Relaxed structures: Co4HfZrSi4

In Co4HfZrSi4, every Hf atom was replaced by Ti, Nb or Ta. Each began in the structure of Co4HfZrSi4, and the atoms and the lattice relaxed within its symmetry.

Co4HfZrSi4 (C2/m), relaxed in PBE (SIESTA):
{"group": "C2/m", "cell": {"a": 10.353, "b": 3.749, "c": 7.498, "beta": 111.24}, "sites": [["Co", "4i", 0.2495, 0, 0.3744], ["Co", "4i", 0.2495, 0.5, 0.1244], ["Hf", "2a", 0, 0, 0], ["Si", "4i", 0.1211, 0.5, 0.8106], ["Si", "4i", 0.1213, 0.5, 0.3106], ["Zr", "2c", 0, 0, 0.5]]}

Co4TiZrSi4 (C2/m), relaxed in PBE (SIESTA):
{"group": "C2/m", "cell": {"a": 10.358, "b": 3.713, "c": 7.41, "beta": 110.89}, "sites": [["Co", "4i", 0.2472, 0, 0.875], ["Co", "4i", 0.2479, 0.5, 0.6253], ["Si", "4i", 0.1181, 0.5, 0.8144], ["Si", "4i", 0.1219, 0.5, 0.3061], ["Ti", "2a", 0, 0, 0], ["Zr", "2c", 0, 0, 0.5]]}

Co4NbZrSi4 (C2/m), relaxed in PBE (SIESTA):
{"group": "C2/m", "cell": {"a": 10.406, "b": 3.695, "c": 7.4, "beta": 110.8}, "sites": [["Co", "4i", 0.2475, 0.5, 0.6256], ["Co", "4i", 0.2477, 0, 0.8758], ["Nb", "2a", 0, 0, 0], ["Si", "4i", 0.1176, 0.5, 0.8136], ["Si", "4i", 0.122, 0.5, 0.3065], ["Zr", "2c", 0, 0, 0.5]]}

Co4TaZrSi4 (C2/m), relaxed in r2SCAN (VASP):
{"group": "C2/m", "cell": {"a": 10.289, "b": 3.655, "c": 7.312, "beta": 110.76}, "sites": [["Co", "4i", 0.2479, 0, 0.8764], ["Co", "4i", 0.248, 0.5, 0.6265], ["Si", "4i", 0.118, 0.5, 0.814], ["Si", "4i", 0.1229, 0.5, 0.3069], ["Ta", "2a", 0, 0, 0], ["Zr", "2c", 0, 0, 0.5]]}

Co4TaZrSi4 (C2/m), relaxed in PBE (SIESTA):
{"group": "C2/m", "cell": {"a": 10.377, "b": 3.694, "c": 7.39, "beta": 110.82}, "sites": [["Co", "4i", 0.2482, 0, 0.8765], ["Co", "4i", 0.2483, 0.5, 0.6265], ["Si", "4i", 0.1173, 0.5, 0.8129], ["Si", "4i", 0.1217, 0.5, 0.3069], ["Ta", "2a", 0, 0, 0], ["Zr", "2c", 0, 0, 0.5]]}
